Computed properties of Lu2GaAlO6 (P-6m2)

The starting structure is that of InGaO3 (P6_3/mmc), with In replaced by Lu and half of the Ga replaced by Al in one ordered arrangement.

LDA: plane-wave DFT (VASP), gave the structure
PBE0@PBE: hybrid DFT (GPAW), at the LDA geometry
MACE-MPA-0+D3(BJ): machine-learned potential, relaxed for itself

Computing times, on virtual CPUs of a shared server
Method | k-points | One run
LDA (VASP) | 9×9×2 | not given
revTPSS (VASP) | 9×9×2 | not given
PBE0@PBE (GPAW) | 5×5×1 | 2 min on 2 CPUs
MACE-MPA-0+D3(BJ) | n/a | under 1 s on 1 CPU
One run is the wall time to compute the 10-atom cell from scratch, at fixed geometry with those k-points, plus any analysis of its bands, orbitals and charges, which differs between methods.

A machine-learned potential finds that this structure, once disturbed, distorts and gains at least 12 meV per atom. The PBE0@PBE k-mesh misses a band edge, which was reached by a step of 0.15 eV along the LDA bands.

Property | Method and value
Band gap (eV) | LDA gives 2.83, PBE0@PBE gives 5.67
Formation energy (eV/atom) | LDA gives −3.378, MACE-MPA-0+D3(BJ) gives −3.294
Volume per atom (Å³) | LDA gives 11.31, MACE-MPA-0+D3(BJ) gives 11.55
Bulk modulus (GPa) | MACE-MPA-0+D3(BJ) gives 172

In LDA the gap is indirect; the valence edge is mainly O p; the conduction edge is mainly Ga s and O s.

At 0 K, MACE-MPA-0+D3(BJ) finds it unstable, with imaginary vibration in a supercell of 40 atoms (down to 81i cm⁻¹).

{"space_group": "P-6m2 (No. 187)", "abc_angstrom": [3.371, 3.371, 11.492], "angles": [90, 90, 120], "sites": [["O", "2h", 0.3333, 0.6667, 0.1571], ["O", "2i", 0.6667, 0.3333, 0.3345], ["O", "1a", 0, 0, 0], ["O", "1b", 0, 0, 0.5], ["Al", "1c", 0.3333, 0.6667, 0], ["Ga", "1f", 0.6667, 0.3333, 0.5], ["Lu", "2g", 0, 0, 0.2456]]}